Relaxed structures: Bi2Sb2S3Te3

Biaxial strain was applied to Bi2Sb2S3Te3 in the (010) plane. Positive strain is tensile. Indices refer to the conventional cell of the ordered crystal (Cm). On the hexagonal axes of the simpler crystal in which S and Te aren't told apart, (010) is of the type {11-20}. The atoms and the rest of the lattice relaxed, so that the only stress is the imposed one.

Bi2Sb2S3Te3 (Cm), relaxed in PBE+D3(BJ) (VASP):
{"group": "Cm", "cell": {"a": 19.488, "b": 4.136, "c": 7.142, "beta": 97.22}, "sites": [["Bi", "2a", 0.1062, 0, 0.709], ["Bi", "2a", 0.1067, 0.5, 0.1964], ["S", "2a", 0.1792, 0.5, 0.8942], ["S", "2a", 0.3216, 0, 0.1046], ["S", "2a", 0.322, 0.5, 0.6081], ["Sb", "2a", 0.3888, 0.5, 0.2943], ["Sb", "2a", 0.3894, 0, 0.7971], ["Te", "2a", 0.201, 0, 0.4011], ["Te", "2a", 0.491, 0.5, 0.9978], ["Te", "2a", 0.494, 0, 0.4974]]}

Bi2Sb2S3Te3 (Cm), -2% biaxial strain in the (010) plane, relaxed in PBE+D3(BJ) (VASP):
{"group": "Cm", "cell": {"a": 19.098, "b": 4.19, "c": 7.0, "beta": 97.22}, "sites": [["Bi", "2a", 0.1078, 0.5, 0.1932], ["Bi", "2a", 0.1082, 0, 0.7079], ["S", "2a", 0.1829, 0.5, 0.8884], ["S", "2a", 0.3189, 0.5, 0.6124], ["S", "2a", 0.319, 0, 0.1064], ["Sb", "2a", 0.3876, 0.5, 0.2995], ["Sb", "2a", 0.3877, 0, 0.8016], ["Te", "2a", 0.2033, 0, 0.3966], ["Te", "2a", 0.4905, 0.5, 0.9974], ["Te", "2a", 0.494, 0, 0.4966]]}

Bi2Sb2S3Te3 (Cm), -1% biaxial strain in the (010) plane, relaxed in PBE+D3(BJ) (VASP):
{"group": "Cm", "cell": {"a": 19.292, "b": 4.163, "c": 7.071, "beta": 97.22}, "sites": [["Bi", "2a", 0.3927, 0, 0.8053], ["Bi", "2a", 0.3928, 0.5, 0.2918], ["S", "2a", 0.1796, 0, 0.3896], ["S", "2a", 0.1797, 0.5, 0.8944], ["S", "2a", 0.3189, 0, 0.1088], ["Sb", "2a", 0.1115, 0.5, 0.2004], ["Sb", "2a", 0.1118, 0, 0.703], ["Te", "2a", 0.006, 0.5, 0.5029], ["Te", "2a", 0.0092, 0, 0.0024], ["Te", "2a", 0.2977, 0.5, 0.6014]]}

Bi2Sb2S3Te3 (Cm), +1% biaxial strain in the (010) plane, relaxed in PBE+D3(BJ) (VASP):
{"group": "Cm", "cell": {"a": 19.682, "b": 4.113, "c": 7.214, "beta": 97.22}, "sites": [["Bi", "2a", 0.3938, 0, 0.8023], ["Bi", "2a", 0.395, 0.5, 0.2902], ["S", "2a", 0.1762, 0, 0.394], ["S", "2a", 0.1769, 0.5, 0.8958], ["S", "2a", 0.3228, 0, 0.1028], ["Sb", "2a", 0.1095, 0.5, 0.2062], ["Sb", "2a", 0.1108, 0, 0.7087], ["Te", "2a", 0.006, 0.5, 0.5021], ["Te", "2a", 0.0087, 0, 0.0017], ["Te", "2a", 0.3005, 0.5, 0.5961]]}

Bi2Sb2S3Te3 (Cm), +2% biaxial strain in the (010) plane, relaxed in PBE+D3(BJ) (VASP):
{"group": "Cm", "cell": {"a": 19.877, "b": 4.091, "c": 7.285, "beta": 97.22}, "sites": [["Bi", "2a", 0.1039, 0, 0.7107], ["Bi", "2a", 0.1054, 0.5, 0.1987], ["S", "2a", 0.1753, 0.5, 0.9007], ["S", "2a", 0.3248, 0, 0.1043], ["S", "2a", 0.3256, 0.5, 0.6041], ["Sb", "2a", 0.39, 0.5, 0.2876], ["Sb", "2a", 0.3916, 0, 0.7896], ["Te", "2a", 0.1978, 0, 0.4066], ["Te", "2a", 0.4915, 0.5, 0.9987], ["Te", "2a", 0.4942, 0, 0.499]]}

Bi2Sb2S3Te3 (Cm), +2% biaxial strain in the (010) plane, other dimensions held, relaxed in PBE+D3(BJ) (VASP):
{"group": "Cm", "cell": {"a": 19.877, "b": 4.136, "c": 7.285, "beta": 97.22}, "sites": [["Bi", "2a", 0.1033, 0, 0.7098], ["Bi", "2a", 0.1055, 0.5, 0.1972], ["S", "2a", 0.1744, 0.5, 0.8978], ["S", "2a", 0.3257, 0, 0.1067], ["S", "2a", 0.3264, 0.5, 0.6045], ["Sb", "2a", 0.3899, 0.5, 0.2909], ["Sb", "2a", 0.3921, 0, 0.7919], ["Te", "2a", 0.1971, 0, 0.4042], ["Te", "2a", 0.4914, 0.5, 0.9984], ["Te", "2a", 0.4943, 0, 0.4988]]}
